Crystal record: SnHf3Se8 (P-4)

SnHf3Se8 was built from SnGe3Se8 (P-4; itself made from GeSe2 by substitution) by replacing Ge by Hf.

The geometry is from PBEsol (VASP, 500 eV cutoff) under symmetry constraints. Single-point runs followed with the hybrid HSE06@PBE (GPAW). Values from the machine-learned potential PET-MAD-S 1.6 follow a separate relaxation.

Computing times, on virtual CPUs of a shared server
Method | k-points | One run
PBEsol (VASP) | 5×5×3 | not given
GLLB-SC (GPAW) | 5×5×3 | 2.4 min on 2 CPUs
HSE06@PBE (GPAW) | 3×3×2 | 2.1 min on 4 CPUs
PET-MAD-S 1.6 | n/a | under 1 s on 1 CPU
One run is the wall time to compute the 12-atom cell from scratch, at fixed geometry with those k-points, plus any analysis of its bands, orbitals and charges, which differs between methods.

The HSE06@PBE k-mesh misses a band edge, which was reached by a step of 0.10 eV along the PBEsol bands.

Property | Method and value
Band gap (eV) | PBEsol gives 1.25, HSE06@PBE gives 2.14
Formation energy (eV/atom) | PBEsol gives −0.747, PET-MAD-S 1.6 gives −0.953
Volume per atom (Å³) | PBEsol gives 30.80, PET-MAD-S 1.6 gives 33.10
Bulk modulus (GPa) | PET-MAD-S 1.6 gives 11
Harmonic-mean electron mass (m_e) | PBEsol gives 0.580
Harmonic-mean hole mass (m_e) | PBEsol gives 1.36

In PBEsol the gap is indirect; the valence edge is mainly Se p; the conduction edge is mainly Se p, Hf d and Sn s. Local-orbital LDA in the program SIESTA disagrees on the harmonic-mean electron mass, giving 0.353 m_e.

At 0 K, PET-MAD-S 1.6 finds no imaginary vibration in a supercell of 48 atoms.

The crystal is tetragonal, P-4 (No. 81), with a = 5.904 Å, c = 10.603 Å. Its sites are Hf 2g (1/2, 0, 0.2448), 1a (0, 0, 0); Se 4h (0.245, 0.237, 0.6285), 4h (0.241, 0.263, 0.1278); Sn 1d (1/2, 1/2, 1/2). Hf has 4 Se at 2.50 to 2.51 Å; Sn has 4 Se at 2.55 Å.